Relaxed structures: CaLa5Au6

Films of CaLa5Au6 were cut with (001) or (100) faces. Each has the bulk's composition, and bare surfaces. Indices refer to the conventional cell of the ordered crystal (Immm). On the cubic axes of the simpler crystal in which Ca and La aren't told apart, (001) is of the type {110} and (100) is of the type {110}. The in-plane lattice was held at the bulk's, and all atoms relaxed.

CaLa5Au6 (Immm), relaxed in PBEsol:
{"group": "Immm", "cell": {"a": 5.242, "b": 7.39, "c": 15.694}, "sites": [["Au", "4h", 0, 0.2425, 0.5], ["Au", "8l", 0, 0.2524, 0.1673], ["Ca", "2a", 0, 0, 0], ["La", "2d", 0, 0.5, 0], ["La", "4i", 0, 0, 0.3314], ["La", "4j", 0, 0.5, 0.3392]]}

The (001) surface of CaLa5Au6 (Immm), 15.7 Å film, relaxed in r2SCAN:
24
Lattice="5.3125 0.0001 0 0.0002 7.4983 0 0 0 26.1346" pbc="T T F"
La 0 0 6.328
La 0 3.749 6.523
Au 2.656 1.866 6.737
Au 2.656 5.632 6.737
Au 0 1.751 8.871
Au 0 5.747 8.871
La 2.656 0 9.196
Ca 2.656 3.749 9.153
La 0 3.749 11.571
La 0 0 11.713
Au 2.656 1.867 11.94
Au 2.657 5.632 11.94
Au 0 1.883 14.195
Au 0 5.616 14.195
La 2.656 3.749 14.422
La 2.656 0 14.564
La 0 3.749 16.939
Ca 0 0 16.981
Au 2.656 1.998 17.264
Au 2.656 5.5 17.264
Au 0 1.883 19.398
Au 0 5.615 19.398
La 2.656 0 19.611
La 2.656 3.749 19.807

The (001) surface of CaLa5Au6 (Immm), 15.7 Å film, relaxed in PBEsol:
24
Lattice="5.2432 0.0003 0 0.0004 7.3899 0 0 0 26.1346" pbc="T T F"
La 0 0 6.375
La 0 3.695 6.569
Au 2.622 1.822 6.832
Au 2.621 5.568 6.832
Au 0 1.723 8.883
Au 0 5.667 8.883
Ca 2.622 3.695 9.204
La 2.622 0 9.282
La 0 3.695 11.568
La 0 0 11.69
Au 2.622 1.844 11.994
Au 2.621 5.546 11.994
Au 5.243 1.852 14.141
Au 0.001 5.539 14.141
La 2.622 3.695 14.445
La 2.622 0 14.566
Ca 0 0 16.931
La 0 3.695 16.852
Au 2.622 1.972 17.252
Au 2.622 5.418 17.252
Au 0 1.873 19.302
Au 0.001 5.517 19.302
La 2.622 0 19.565
La 2.622 3.695 19.759

The (100) surface of CaLa5Au6 (Immm), 7.9 Å film, relaxed in r2SCAN:
36
Lattice="15.8937 0 0 0 7.4983 0 0 0 18.2463" pbc="T T F"
La 7.947 0 6.423
La 2.689 3.75 6.422
Ca 7.947 3.749 6.391
La 13.204 3.75 6.422
La 2.58 0.001 6.612
La 13.314 0.001 6.612
Au 0 1.885 6.691
Au 5.316 1.875 6.685
Au 10.578 1.875 6.685
Au 0 5.614 6.691
Au 5.316 5.624 6.685
Au 10.578 5.624 6.685
Ca 0 0 9.123
La 5.226 0 9.123
La 10.668 0 9.123
Au 7.947 1.579 9.123
Au 2.734 2.116 9.122
Au 13.16 2.116 9.122
La 0 3.749 9.123
La 5.515 3.749 9.123
La 10.378 3.749 9.123
Au 2.734 5.382 9.124
Au 13.16 5.382 9.124
Au 7.947 5.919 9.124
La 2.58 -0.001 11.634
La 13.314 -0.001 11.634
Au 0 1.884 11.555
Au 5.316 1.874 11.561
Au 10.578 1.874 11.561
Au 0 5.614 11.555
Au 5.316 5.624 11.561
Au 10.578 5.624 11.561
La 7.947 0 11.824
La 2.689 3.749 11.825
La 13.204 3.749 11.825
Ca 7.947 3.749 11.855

The (100) surface of CaLa5Au6 (Immm), 7.9 Å film, relaxed in PBEsol:
36
Lattice="15.694 0 0 0 7.3899 0 0 0 18.2463" pbc="T T F"
La 7.847 0 6.446
La 2.655 3.695 6.439
Ca 7.847 3.695 6.394
La 13.039 3.695 6.439
La 2.55 0.001 6.65
La 13.144 0.001 6.65
Au 5.251 1.847 6.719
Au 10.443 1.847 6.719
Au 0 1.867 6.717
Au 0 5.523 6.717
Au 5.251 5.543 6.719
Au 10.443 5.543 6.719
Ca 0 0 9.123
La 5.144 0 9.123
La 10.55 0 9.123
Au 7.847 1.546 9.123
Au 2.7 2.104 9.122
Au 12.994 2.104 9.122
La 0 3.695 9.123
La 5.464 3.695 9.123
La 10.23 3.695 9.123
Au 2.7 5.286 9.125
Au 12.994 5.286 9.125
Au 7.847 5.844 9.124
Au 5.251 1.847 11.527
Au 10.443 1.847 11.527
Au 0 1.867 11.529
Au 0 5.523 11.529
Au 5.251 5.543 11.527
Au 10.443 5.543 11.527
La 2.55 -0.001 11.596
La 13.144 -0.001 11.596
La 7.847 0 11.8
La 2.655 3.695 11.807
La 13.039 3.695 11.807
Ca 7.847 3.695 11.852
